Relaxed structures: Ge2SiN4

One point defect at a time was put into Ge2SiN4: N vacancy (site 3 of 4); Si vacancy; Ge interstitial. The perfect cell has 28 atoms. Its lattice was held, and the atoms relaxed.

A neutral Si vacancy in Ge2SiN4 (Cc), 28-atom cell, spin-polarized, relaxed in PBEsol (VASP):
27
Lattice="0.0044 -4.7241 4.7151 0.0044 4.7241 4.7151 -6.728 0 -0.0062" pbc="T T T"
N -3.661 -0.043 0.271
Ge -2.552 -1.167 1.253
N -3.101 2.031 2.356
N -1.664 -0.195 2.481
N -5.149 0.02 2.509
Ge -5.064 -1.75 2.895
Ge -0.817 -3.542 3.574
Ge -4.154 1.117 3.554
Si -1.687 -0.568 4.156
N -5.231 2.414 4.352
N -1.81 -2.287 4.535
N -6.515 -4.592 4.615
N -4.921 -2.177 4.689
N -1.478 2.728 4.716
N -3.081 0.263 4.823
N -0.178 -0.01 4.889
Ge 0.001 1.802 5.248
Ge -3.37 -2.97 5.279
Ge -5.885 -1.185 5.914
Si -3.351 0.576 6.502
N -3.603 2.253 6.749
N -0.092 -2.377 6.921
N -6.615 2.18 7.036
N -4.734 -0.293 7.076
N -1.954 0.071 7.361
Ge -1.63 -1.725 7.625
Si -5.054 -0.588 8.781

A neutral Ge interstitial in Ge2SiN4 (Cc), 28-atom cell, relaxed in PBEsol (VASP):
29
Lattice="0.0044 -4.7241 4.7151 0.0044 4.7241 4.7151 -6.728 0 -0.0062" pbc="T T T"
N -3.593 -0.044 0.261
N -6.692 0.132 0.458
Ge -2.362 -1.064 1.132
Si -0.064 0.572 2.06
N -1.594 -0.107 2.467
Ge -4.973 -1.799 2.717
N -5.237 0.048 2.679
Ge -4.175 1.244 3.569
Si -1.739 -0.646 4.074
N -4.95 -2.426 4.399
N -1.765 -2.335 4.427
N -5.174 2.371 4.62
N -1.505 2.603 4.635
Si -5.22 4.139 4.603
N -3.016 0.338 4.654
N -0.307 -0.067 4.828
Ge -3.336 -2.966 5.108
Ge -0.025 1.703 5.256
Ge -6.074 -1.459 5.517
Si -2.907 0.837 6.344
Ge -4.445 -0.622 6.723
N -0.213 -2.463 6.817
N -3.348 2.423 6.753
N -3.362 -2.321 6.994
N -6.629 2.296 6.973
N -1.688 0.123 7.304
Ge -1.629 -1.676 7.591
N -5.697 -0.104 7.821
Ge -0.421 1.029 8.283
